Cubic Fe3Co8Si5 from first principles

The starting structure is that of Fe11Si5 (Pm-3m), with the Fe on one of its sites replaced by Co.

Method
VASP relaxed the atoms and the lattice in PBE, with PBE PAW potentials (Si, Fe_pv, Co), a 520 eV cutoff, Gaussian smearing of 0.1 eV and 5×5×5 k-points along the computed cell's own vectors. The spins are collinear and spin–orbit coupling is left out, so no moment has an orbital part. An atom's moment is the part within a sphere round it, so the atoms' moments needn't add up to the cell's. In a test, such moments on V to Ni lay typically 0.2 to 0.4 μB from measured ordered moments.

Computing times, on virtual CPUs of a shared server
Method | k-points | Work | Runs | Total CPU time
PBE (VASP) | 5×5×5 | 1 cell of 16 atoms, relaxed | 4 | 93 min
A total includes any relaxation, mostly from another method's geometry, and further runs for band edges, spin states, other properties or references, whose cells and meshes can differ.

The PBE formation energy is against the pure elements, each relaxed by the same method, and has no fitted corrections. In a test on known compounds, such values lay typically 0.05 eV per atom from measured enthalpies, and over 0.18 in one case of ten. It doesn't show whether the crystal is stable against other compounds.

Structure
The crystal is cubic, Pm-3m (No. 221), with a = 5.611 Å. These and the sites are of the conventional cell, and the computed one has 16 atoms.

Element | Site | Position | Spin moment in PBE (μB)
Si | 1b | 1/2, 1/2, 1/2 | 0.01
Si | 3c | 0, 1/2, 1/2 | 0.01
Si | 1a | 0, 0, 0 | 0.03
Fe | 3d | 0, 0, 1/2 | 2.85
Co | 8g | 0.2543, 0.2543, 0.2543 | 1.18

Results
Net spin moment of the 16-atom cell: PBE gives 17.93 μB
Formation energy: PBE gives −0.375 eV/atom
Volume: PBE gives 11.04 Å³ per atom

In PBE the state given has parallel spins, and no gap or one of under 0.1 eV. Its spins started with sizes of 3 μB on Fe and 2.5 μB on Co. The crystal was first relaxed from a start with parallel spins, and two other patterns of signs were then tried at that geometry. Both ended with much the same moments as the first. An order that wasn't tried may lie lower. The relaxation kept the symmetry of the atoms and their starting spins. Any distortions of under 0.02 Å were then averaged out.